Relaxed structures: NbS2

In NbS2, every Nb atom was replaced by Ti, V or Hf. Each began in the structure of NbS2, and the atoms and the lattice relaxed within its symmetry.

HfS2 (P-3m1), held on the lattice of NbS2, relaxed in PBE+D3(BJ) (VASP):
{"group": "P-3m1", "cell": {"a": 3.317, "c": 5.727}, "sites": [["Hf", "1a", 0, 0, 0], ["S", "2d", "1/3", "2/3", 0.2745]]}
